Relaxed structures: In5P3As2

Films of In5P3As2 with (100) faces were cut to different thicknesses. Each has the bulk's composition, and bare surfaces. Indices refer to the conventional cell of the ordered crystal (I-4m2). On the cubic axes of the simpler crystal in which P and As aren't told apart, (100) is of the type {110}. The in-plane lattice was held at the bulk's, and all atoms relaxed.

The (100) surface of In5P3As2 (I-4m2), 4.2 Å film, relaxed in PBEsol (VASP):
20
Lattice="4.2201 0 0 0 29.7591 0 0 0 15.1102" pbc="T T F"
As 0 4.307 6.097
As 0 10.163 6.147
P 0 22.077 6.267
P 0 28.017 6.326
P 0 16.168 6.378
In 2.11 3.203 7.152
In 2.11 9.098 7.242
In 2.11 21.073 7.244
In 2.11 15.124 7.295
In 2.11 27.006 7.283
In 0 0.244 7.815
In 0 12.126 7.827
In 0 6.193 7.866
In 0 23.977 7.868
In 0 18.083 7.958
P 2.11 1.289 8.732
P 2.11 7.197 8.843
P 2.11 13.138 8.784
As 2.11 19.186 9.013
As 2.11 25.043 8.963

The (100) surface of In5P3As2 (I-4m2), 6.3 Å film, relaxed in PBEsol (VASP):
30
Lattice="4.2201 0 0 0 29.7591 0 0 0 17.2203" pbc="T T F"
As 0 4.526 6.197
As 0 10.443 6.198
P 0 16.286 6.305
P 0 22.341 6.305
P 0 28.386 6.305
In 2.11 3.172 6.874
In 2.11 9.09 6.879
In 2.11 15.024 6.886
In 2.11 21.067 6.861
In 2.11 27.115 6.861
P 2.11 1.305 8.61
In 0 5.716 8.61
P 2.11 7.218 8.61
In 0 11.637 8.61
P 2.11 13.139 8.61
In 0 17.476 8.61
As 2.11 19.084 8.61
In 0 23.525 8.61
As 2.11 25.133 8.61
In 0 29.574 8.61
In 2.11 3.172 10.346
In 2.11 9.09 10.341
In 2.11 15.024 10.334
In 2.11 21.067 10.36
In 2.11 27.115 10.36
P 0 16.286 10.915
P 0 22.341 10.915
P 0 28.386 10.915
As 0 4.526 11.023
As 0 10.443 11.022

The (100) surface of In5P3As2 (I-4m2), 8.4 Å film, relaxed in PBEsol (VASP):
40
Lattice="4.2201 0 0 0 29.7591 0 0 0 19.3305" pbc="T T F"
As 0 4.487 6.248
As 0 10.417 6.227
P 0 16.271 6.245
P 0 22.346 6.193
P 0 28.401 6.29
In 2.11 21.137 6.88
In 2.11 27.177 6.948
In 2.11 15.098 6.994
In 2.11 3.216 7.094
In 2.11 9.163 7.097
In 0 17.632 8.401
In 0 23.624 8.4
In 0 5.838 8.524
In 0 11.795 8.487
In 0 29.641 8.52
As 2.11 19.188 8.599
As 2.11 25.18 8.616
P 2.11 13.246 8.695
P 2.11 1.327 8.754
P 2.11 7.288 8.774
P 0 16.207 10.577
P 0 22.167 10.557
P 0 28.125 10.635
As 0 4.308 10.731
As 0 10.3 10.715
In 2.11 14.762 10.81
In 2.11 20.718 10.806
In 2.11 26.675 10.844
In 2.11 2.753 10.93
In 2.11 8.745 10.931
In 0 18.095 12.236
In 0 24.042 12.234
In 0 0.219 12.337
In 0 12.297 12.382
In 0 6.258 12.451
P 2.11 13.522 13.04
P 2.11 1.391 13.086
P 2.11 7.466 13.137
As 2.11 19.366 13.082
As 2.11 25.296 13.103
